Relaxed structures: Ti3FeAl3Si2

One point defect at a time was put into Ti3FeAl3Si2: Si vacancy; Fe-on-Ti antisite. The perfect cell has 27 atoms. Its lattice was held, and the atoms relaxed.

A neutral Si vacancy in Ti3FeAl3Si2 (P31m), 27-atom cell, relaxed in r2SCAN:
{"group": "R3", "cell": {"a": 11.069, "c": 11.176}, "sites": [["Al", "9b", 0.0734, 0.8404, 0.5018], ["Al", "9b", 0.0765, 0.8232, 0.8357], ["Al", "9b", 0.078, 0.5835, 0.8287], ["Fe", "9b", 0.0014, 0.6593, 0], ["Si", "3a", 0, 0, 0.1662], ["Si", "3a", 0, 0, 0.8329], ["Si", "9b", 0.0001, 0.3359, 0.1669], ["Ti", "9b", 0.196, 0.4598, 0.3376], ["Ti", "9b", 0.1965, 0.4627, 0.9957], ["Ti", "9b", 0.2008, 0.4629, 0.6673]]}

A neutral Si vacancy in Ti3FeAl3Si2 (P31m), 27-atom cell, relaxed in PBEsol:
{"group": "R3", "cell": {"a": 11.048, "c": 11.076}, "sites": [["Al", "9b", 0.0724, 0.8419, 0.502], ["Al", "9b", 0.0765, 0.8231, 0.8365], ["Al", "9b", 0.0783, 0.5836, 0.8275], ["Fe", "9b", 0.0011, 0.6573, 0], ["Si", "3a", 0, 0, 0.1652], ["Si", "3a", 0, 0, 0.8338], ["Si", "9b", 0.0003, 0.3361, 0.167], ["Ti", "9b", 0.1959, 0.4605, 0.338], ["Ti", "9b", 0.1959, 0.4641, 0.9955], ["Ti", "9b", 0.1997, 0.4631, 0.6673]]}

A neutral Fe-on-Ti antisite in Ti3FeAl3Si2 (P31m), 27-atom cell, spin-polarized, relaxed in r2SCAN:
27
Lattice="6.3908 0 3.7252 -3.1954 5.5346 3.7252 -3.1954 -5.5346 3.7252" pbc="T T T"
Al 0.776 -1.318 1.974
Al 0.776 1.318 1.974
Ti -1.33 -2.259 3.732
Fe -0.278 0 3.71
Fe 2.59 0 3.738
Ti -1.33 2.259 3.732
Al 4.821 0 5.439
Si 3.193 -1.837 5.511
Al 0.769 -1.32 5.472
Al 0.769 1.32 5.472
Si 3.193 1.837 5.511
Si 0.006 -3.703 5.635
Si -3.199 -1.853 5.615
Si -3.199 1.853 5.615
Si 0.006 3.703 5.635
Al -1.564 0 5.661
Ti 1.945 -3.243 7.419
Fe 0.084 0 7.434
Ti 2.596 0 7.439
Ti 1.945 3.243 7.419
Ti -1.263 -2.192 7.473
Fe -6.26 0 7.478
Ti -3.827 0 7.464
Ti -1.263 2.192 7.473
Al 0.781 -1.34 9.317
Al 0.781 1.34 9.317
Al -1.52 0 9.385

A neutral Fe-on-Ti antisite in Ti3FeAl3Si2 (P31m), 27-atom cell, spin-polarized, relaxed in PBEsol:
27
Lattice="6.3784 0 3.692 -3.1892 5.5239 3.692 -3.1892 -5.5239 3.692" pbc="T T T"
Al 0.778 -1.313 1.987
Al 0.778 1.313 1.987
Ti -1.348 -2.246 3.692
Fe -0.319 0 3.677
Fe 2.614 0 3.728
Ti -1.348 2.246 3.692
Al 4.817 0 5.342
Si 3.184 -1.823 5.433
Al 0.771 -1.312 5.397
Al 0.771 1.312 5.397
Si 3.184 1.823 5.433
Si 0.001 -3.702 5.613
Si -3.194 -1.849 5.57
Al -1.569 0 5.628
Si -3.194 1.849 5.57
Si 0.001 3.702 5.613
Ti 1.936 -3.226 7.34
Ti 1.936 3.226 7.34
Ti -1.268 -2.159 7.423
Fe -6.2 0 7.414
Ti -3.808 0 7.414
Fe 0.091 0 7.36
Ti 2.604 0 7.352
Ti -1.268 2.159 7.423
Al 0.782 -1.341 9.223
Al 0.782 1.341 9.223
Al -1.513 0 9.329
